Relaxed structures: UCuSn

Superlattices of UCuSn and UAuSn were built with (0001) interfaces. Each has n planes of Cu and then n of Au, and n was varied. Each stands free: its atoms and lattice relaxed, so the two kinds of layer share one in-plane lattice. The two pure crystals are given unstrained, in the same structure.

U2CuAuSn2 (P-6m2), 1 + 1 superlattice, spin-polarized, relaxed in r2SCAN:
{"group": "P-6m2", "cell": {"a": 4.999, "c": 5.864}, "sites": [["Au", "1a", 0, 0, 0], ["Cu", "1d", "1/3", "2/3", 0.5], ["Sn", "1b", 0, 0, 0.5], ["Sn", "1c", "1/3", "2/3", 0], ["U", "2i", "2/3", "1/3", 0.2643]]}

U2CuAuSn2 (P-3m1), 2 + 2 superlattice, spin-polarized, relaxed in r2SCAN:
{"group": "P-3m1", "cell": {"a": 5.002, "c": 11.737}, "sites": [["Au", "2d", "1/3", "2/3", 0.8756], ["Cu", "2d", "1/3", "2/3", 0.3761], ["Sn", "2d", "1/3", "2/3", 0.1357], ["Sn", "2d", "1/3", "2/3", 0.6164], ["U", "1a", 0, 0, 0], ["U", "1b", 0, 0, 0.5], ["U", "2c", 0, 0, 0.2575]]}
